Relaxed structures: Li3Sn

In Li3Sn, every Li atom was replaced by Pd, Pt or Au. Each began in the structure of Li3Sn, and the atoms and the lattice relaxed within its symmetry.

Li3Sn (Fm-3m), relaxed in r2SCAN (VASP):
{"group": "Fm-3m", "cell": {"a": 6.536}, "sites": [["Li", "4a", 0, 0, 0], ["Li", "8c", 0.25, 0.25, 0.25], ["Sn", "4b", 0, 0, 0.5]]}

Li3Sn (Fm-3m), relaxed in TM (VASP):
{"group": "Fm-3m", "cell": {"a": 6.455}, "sites": [["Li", "4a", 0, 0, 0], ["Li", "8c", 0.25, 0.25, 0.25], ["Sn", "4b", 0, 0, 0.5]]}

Li3Sn (Fm-3m), relaxed in N12-SX (VASP):
{"group": "Fm-3m", "cell": {"a": 6.46}, "sites": [["Li", "4a", 0, 0, 0], ["Li", "8c", 0.25, 0.25, 0.25], ["Sn", "4b", 0, 0, 0.5]]}

Li3Sn (Fm-3m), relaxed in HSE06 (VASP):
{"group": "Fm-3m", "cell": {"a": 6.533}, "sites": [["Li", "4a", 0, 0, 0], ["Li", "8c", 0.25, 0.25, 0.25], ["Sn", "4b", 0, 0, 0.5]]}

Pd3Sn (Fm-3m), unstable to distortion according to a learned potential, relaxed in TM (VASP):
{"group": "Fm-3m", "cell": {"a": 6.331}, "sites": [["Pd", "4a", 0, 0, 0], ["Pd", "8c", 0.25, 0.25, 0.25], ["Sn", "4b", 0, 0, 0.5]]}

Pd3Sn (Fm-3m), unstable to distortion according to a learned potential, relaxed in HSE06 (VASP):
{"group": "Fm-3m", "cell": {"a": 6.359}, "sites": [["Pd", "4a", 0, 0, 0], ["Pd", "8c", 0.25, 0.25, 0.25], ["Sn", "4b", 0, 0, 0.5]]}

Pt3Sn (Fm-3m), unstable to distortion according to a learned potential, relaxed in TM (VASP):
{"group": "Fm-3m", "cell": {"a": 6.388}, "sites": [["Pt", "4a", 0, 0, 0], ["Pt", "8c", 0.25, 0.25, 0.25], ["Sn", "4b", 0, 0, 0.5]]}

Pt3Sn (Fm-3m), unstable to distortion according to a learned potential, relaxed in HSE06 (VASP):
{"group": "Fm-3m", "cell": {"a": 6.405}, "sites": [["Pt", "4a", 0, 0, 0], ["Pt", "8c", 0.25, 0.25, 0.25], ["Sn", "4b", 0, 0, 0.5]]}

Pt3Sn (Fm-3m), unstable to distortion according to a learned potential, relaxed in LDA (SIESTA):
{"group": "Fm-3m", "cell": {"a": 6.362}, "sites": [["Pt", "4a", 0, 0, 0], ["Pt", "8c", 0.25, 0.25, 0.25], ["Sn", "4b", 0, 0, 0.5]]}

Au3Sn (Fm-3m), unstable to distortion according to a learned potential, relaxed in TM (VASP):
{"group": "Fm-3m", "cell": {"a": 6.684}, "sites": [["Au", "4a", 0, 0, 0], ["Au", "8c", 0.25, 0.25, 0.25], ["Sn", "4b", 0, 0, 0.5]]}

Au3Sn (Fm-3m), unstable to distortion according to a learned potential, relaxed in N12-SX (VASP):
{"group": "Fm-3m", "cell": {"a": 6.727}, "sites": [["Au", "4a", 0, 0, 0], ["Au", "8c", 0.25, 0.25, 0.25], ["Sn", "4b", 0, 0, 0.5]]}

Au3Sn (Fm-3m), unstable to distortion according to a learned potential, relaxed in HSE06 (VASP):
{"group": "Fm-3m", "cell": {"a": 6.745}, "sites": [["Au", "4a", 0, 0, 0], ["Au", "8c", 0.25, 0.25, 0.25], ["Sn", "4b", 0, 0, 0.5]]}

Pd3Sn (Fm-3m), held on the lattice of Li3Sn, relaxed in PBEsol (VASP):
{"group": "Fm-3m", "cell": {"a": 6.504}, "sites": [["Pd", "4a", 0, 0, 0], ["Pd", "8c", 0.25, 0.25, 0.25], ["Sn", "4b", 0, 0, 0.5]]}

Pd3Sn (Fm-3m), held on the lattice of Li3Sn, relaxed in r2SCAN (VASP):
{"group": "Fm-3m", "cell": {"a": 6.536}, "sites": [["Pd", "4a", 0, 0, 0], ["Pd", "8c", 0.25, 0.25, 0.25], ["Sn", "4b", 0, 0, 0.5]]}

Pd3Sn (Fm-3m), held on the lattice of Li3Sn, relaxed in TM (VASP):
{"group": "Fm-3m", "cell": {"a": 6.457}, "sites": [["Pd", "4a", 0, 0, 0], ["Pd", "8c", 0.25, 0.25, 0.25], ["Sn", "4b", 0, 0, 0.5]]}

Pd3Sn (Fm-3m), held on the lattice of Li3Sn, relaxed in HSE06 (VASP):
{"group": "Fm-3m", "cell": {"a": 6.533}, "sites": [["Pd", "4a", 0, 0, 0], ["Pd", "8c", 0.25, 0.25, 0.25], ["Sn", "4b", 0, 0, 0.5]]}

Pd3Sn (Fm-3m), held on the lattice of Li3Sn, relaxed in LDA (SIESTA):
{"group": "Fm-3m", "cell": {"a": 6.409}, "sites": [["Pd", "4a", 0, 0, 0], ["Pd", "8c", 0.25, 0.25, 0.25], ["Sn", "4b", 0, 0, 0.5]]}
